Relaxed structures: MgZn3O4

In MgZn3O4, one O atom in 16 (site 2 of 4) was replaced by F or P. All runs used one cell of 32 atoms, in which the atoms and the lattice relaxed.

F substituting for O (site 2 of 4) in MgZn3O4 (P3m1), 1 in 16, relaxed in PBEsol (GPAW):
{"group": "P3m1", "cell": {"a": 6.531, "c": 10.435}, "sites": [["F", "1a", 0, 0, 0.1885], ["Mg", "1c", "2/3", "1/3", 0.7471], ["Mg", "3d", 0.1675, 0.3351, 0.746], ["O", "1a", 0, 0, 0.6934], ["O", "1c", "2/3", "1/3", 0.4427], ["O", "1c", "2/3", "1/3", 0.9378], ["O", "3d", 0.1663, 0.3327, 0.4428], ["O", "3d", 0.1674, 0.3348, 0.9382], ["O", "3d", 0.5001, 0.0003, 0.692], ["O", "3d", 0.5012, 0.0023, 0.1893], ["Zn", "1a", 0, 0, 0.5027], ["Zn", "1a", 0, 0, 0.9798], ["Zn", "1c", "2/3", "1/3", 0.253], ["Zn", "3d", 0.1789, 0.3578, 0.2563], ["Zn", "3d", 0.501, 0.0019, 0.9984], ["Zn", "3d", 0.501, 0.002, 0.5029]]}

P substituting for O (site 2 of 4) in MgZn3O4 (P3m1), 1 in 16, relaxed in PBEsol (GPAW):
{"group": "P3m1", "cell": {"a": 6.542, "c": 10.575}, "sites": [["Mg", "1c", "2/3", "1/3", 0.7565], ["Mg", "3d", 0.168, 0.336, 0.7404], ["O", "1a", 0, 0, 0.6883], ["O", "1c", "2/3", "1/3", 0.436], ["O", "1c", "2/3", "1/3", 0.9462], ["O", "3d", 0.0033, 0.5017, 0.1913], ["O", "3d", 0.1706, 0.3411, 0.4515], ["O", "3d", 0.1718, 0.3435, 0.9274], ["O", "3d", 0.5034, 0.0067, 0.6912], ["P", "1a", 0, 0, 0.1812], ["Zn", "1a", 0, 0, 0.4986], ["Zn", "1a", 0, 0, 0.9707], ["Zn", "1c", "2/3", "1/3", 0.2459], ["Zn", "3d", 0.006, 0.503, 0.9995], ["Zn", "3d", 0.1799, 0.3597, 0.2653], ["Zn", "3d", 0.5049, 0.0098, 0.5064]]}
